Relaxed structures: NbWSe3Te

In NbWSe3Te, one Te atom in 4 (next to 3 W) was replaced by As or Sb. All runs used one cell of 24 atoms, in which the atoms and the lattice relaxed.

As substituting for Te (next to 3 W) in NbWSe3Te (Pm), 1 in 4, relaxed in PBE+D3(BJ) (VASP):
24
Lattice="0 -6.7083 0 5.8763 -3.3542 -0.0097 -0.0216 3.3542 12.9069" pbc="T T T"
Se 3.934 -8.403 1.429
Se 0.958 -6.708 1.443
Se 3.934 -5.014 1.429
Se 0.97 -3.354 1.461
Nb 4.869 -6.708 3.108
Nb 1.995 -5.043 3.131
Nb 4.893 -3.354 3.131
Nb 1.995 -1.665 3.131
Se 0.975 -3.354 4.808
Se 0.981 0 4.831
Te 3.902 -5.033 5.143
Te 3.902 -1.675 5.143
Se 4.889 -6.708 8.036
Se 1.918 -5.027 8.028
Se 1.918 -1.681 8.028
Se 4.886 -3.354 8.102
W 3.869 -5.076 9.685
W 0.948 -3.354 9.703
W 3.869 -1.632 9.685
W 1.007 0 9.696
Se 1.944 -1.683 11.353
As 4.88 0 11.38
Se 1.944 1.683 11.353
Te 4.878 -3.354 11.529

Sb substituting for Te (next to 3 W) in NbWSe3Te (Pm), 1 in 4, relaxed in PBE+D3(BJ) (VASP):
24
Lattice="0 -6.7459 0 5.8929 -3.373 -0.0035 -0.0081 3.373 12.9214" pbc="T T T"
Se 3.969 -8.458 1.473
Se 0.988 -6.746 1.46
Se 3.969 -5.034 1.473
Se 1.004 -3.373 1.475
Nb 4.918 -6.746 3.127
Nb 2.01 -5.077 3.149
Nb 2.01 -1.669 3.149
Nb 4.952 -3.373 3.171
Se 1.007 -3.373 4.822
Se 1.017 0 4.862
Te 3.945 -5.064 5.142
Te 3.945 -1.682 5.142
Se 1.91 -5.057 7.997
Se 1.91 -1.689 7.997
Se 4.887 -6.746 8.061
Se 4.886 -3.373 8.086
W 3.844 -5.088 9.657
W 0.969 -3.373 9.671
W 3.844 -1.658 9.657
W 1.006 0 9.669
Se 1.933 -1.69 11.331
Se 1.933 1.69 11.331
Te 4.879 -3.373 11.505
Sb 4.882 0 11.61
